Relaxed structures: AuSnSb

One point defect at a time was put into AuSnSb: Sn-on-Sb antisite; Au vacancy. The perfect cell has 27 atoms. Its lattice was held, and the atoms relaxed.

A neutral Sn-on-Sb antisite in AuSnSb (P3m1), 27-atom cell, relaxed in r2SCAN:
{"group": "R3m", "cell": {"a": 12.391, "c": 15.231}, "sites": [["Au", "9b", 0.221, 0.442, 0.7798], ["Au", "9b", 0.2216, 0.1108, 0.4451], ["Au", "9b", 0.222, 0.4441, 0.444], ["Sb", "3a", 0, 0, 0.3498], ["Sb", "3a", 0, 0, 0.6835], ["Sb", "18c", 0.0003, 0.3317, 0.0178], ["Sn", "3a", 0, 0, 0.0207], ["Sn", "9b", 0.1091, 0.2181, 0.8755], ["Sn", "9b", 0.1106, 0.5553, 0.2085], ["Sn", "9b", 0.1108, 0.2216, 0.2072]]}

A neutral Sn-on-Sb antisite in AuSnSb (P3m1), 27-atom cell, relaxed in PBEsol:
{"group": "R3m", "cell": {"a": 12.316, "c": 15.069}, "sites": [["Au", "9b", 0.1084, 0.5542, 0.2199], ["Au", "9b", 0.1108, 0.5554, 0.5568], ["Au", "9b", 0.1108, 0.2217, 0.2216], ["Sb", "3a", 0, 0, 0.3161], ["Sb", "3a", 0, 0, 0.9833], ["Sb", "18c", 0.0021, 0.3349, 0.3153], ["Sn", "3a", 0, 0, 0.6458], ["Sn", "9b", 0.2175, 0.1087, 0.7913], ["Sn", "9b", 0.2217, 0.4433, 0.7918], ["Sn", "9b", 0.2221, 0.111, 0.4591]]}

A neutral Au vacancy in AuSnSb (P3m1), 27-atom cell, relaxed in r2SCAN (doubtful: the cell, or its vacuum, may be too small for this result):
{"group": "R3m", "cell": {"a": 12.391, "c": 15.231}, "sites": [["Au", "3a", 0, 0, 0.3321], ["Au", "3a", 0, 0, 0.6602], ["Au", "18c", 0.0061, 0.337, 0.665], ["Sb", "9b", 0.1008, 0.2017, 0.9121], ["Sb", "9b", 0.1087, 0.5543, 0.2342], ["Sb", "9b", 0.1108, 0.2216, 0.2356], ["Sn", "9b", 0.2037, 0.4073, 0.7851], ["Sn", "9b", 0.221, 0.1105, 0.759], ["Sn", "9b", 0.2211, 0.4422, 0.0934]]}

A neutral Au vacancy in AuSnSb (P3m1), 27-atom cell, relaxed in PBEsol (doubtful: the cell, or its vacuum, may be too small for this result):
{"group": "R3m", "cell": {"a": 12.316, "c": 15.069}, "sites": [["Au", "3a", 0, 0, 0.3432], ["Au", "3a", 0, 0, 0.669], ["Au", "18c", 0.0022, 0.3285, 0.0035], ["Sb", "9b", 0.1859, 0.093, 0.0798], ["Sb", "9b", 0.2204, 0.4408, 0.101], ["Sb", "9b", 0.2217, 0.4434, 0.4293], ["Sn", "9b", 0.0644, 0.5322, 0.5467], ["Sn", "9b", 0.1084, 0.5542, 0.2418], ["Sn", "9b", 0.1101, 0.2203, 0.2433]]}
